Relaxed structures: In2Ga2PAs2Sb

A uniaxial stress strained In2Ga2PAs2Sb along [001]. Positive strain is tensile. Indices refer to the conventional cell of the ordered crystal (Pmm2). The atoms and the rest of the lattice relaxed, so that the only stress is the imposed one.

In2Ga2PAs2Sb (Pmm2), -1.6% uniaxial strain along [001], relaxed in PBEsol (VASP):
{"group": "Pmm2", "cell": {"a": 4.212, "b": 8.44, "c": 5.844}, "sites": [["As", "2h", 0.5, 0.2401, 0.98], ["Ga", "1c", 0.5, 0, 0.7319], ["Ga", "1d", 0.5, 0.5, 0.7783], ["In", "2g", 0, 0.2305, 0.2459], ["P", "1a", 0, 0, 0.5221], ["Sb", "1b", 0, 0.5, 0.5161]]}

In2Ga2PAs2Sb (Pmm2), -0.8% uniaxial strain along [001], relaxed in PBEsol (VASP):
{"group": "Pmm2", "cell": {"a": 4.2, "b": 8.416, "c": 5.891}, "sites": [["As", "2h", 0.5, 0.2399, 0.9801], ["Ga", "1c", 0.5, 0, 0.7318], ["Ga", "1d", 0.5, 0.5, 0.7785], ["In", "2g", 0, 0.2307, 0.2459], ["P", "1a", 0, 0, 0.5215], ["Sb", "1b", 0, 0.5, 0.5164]]}

In2Ga2PAs2Sb (Pmm2), +0.8% uniaxial strain along [001], relaxed in PBEsol (VASP):
{"group": "Pmm2", "cell": {"a": 4.177, "b": 8.369, "c": 5.986}, "sites": [["As", "2h", 0.5, 0.2397, 0.9803], ["Ga", "1c", 0.5, 0, 0.7314], ["Ga", "1d", 0.5, 0.5, 0.7786], ["In", "2g", 0, 0.231, 0.2459], ["P", "1a", 0, 0, 0.5206], ["Sb", "1b", 0, 0.5, 0.517]]}

In2Ga2PAs2Sb (Pmm2), +1.6% uniaxial strain along [001], relaxed in PBEsol (VASP):
{"group": "Pmm2", "cell": {"a": 4.165, "b": 8.347, "c": 6.034}, "sites": [["As", "2h", 0.5, 0.2395, 0.9804], ["Ga", "1c", 0.5, 0, 0.7312], ["Ga", "1d", 0.5, 0.5, 0.7787], ["In", "2g", 0, 0.2312, 0.246], ["P", "1a", 0, 0, 0.5201], ["Sb", "1b", 0, 0.5, 0.5173]]}

In2Ga2PAs2Sb (Pmm2), +1.6% uniaxial strain along [001], other dimensions held, relaxed in PBEsol (VASP):
{"group": "Pmm2", "cell": {"a": 4.188, "b": 8.392, "c": 6.034}, "sites": [["As", "2h", 0.5, 0.2397, 0.9805], ["Ga", "1c", 0.5, 0, 0.7316], ["Ga", "1d", 0.5, 0.5, 0.7783], ["In", "2g", 0, 0.2311, 0.246], ["P", "1a", 0, 0, 0.52], ["Sb", "1b", 0, 0.5, 0.5171]]}
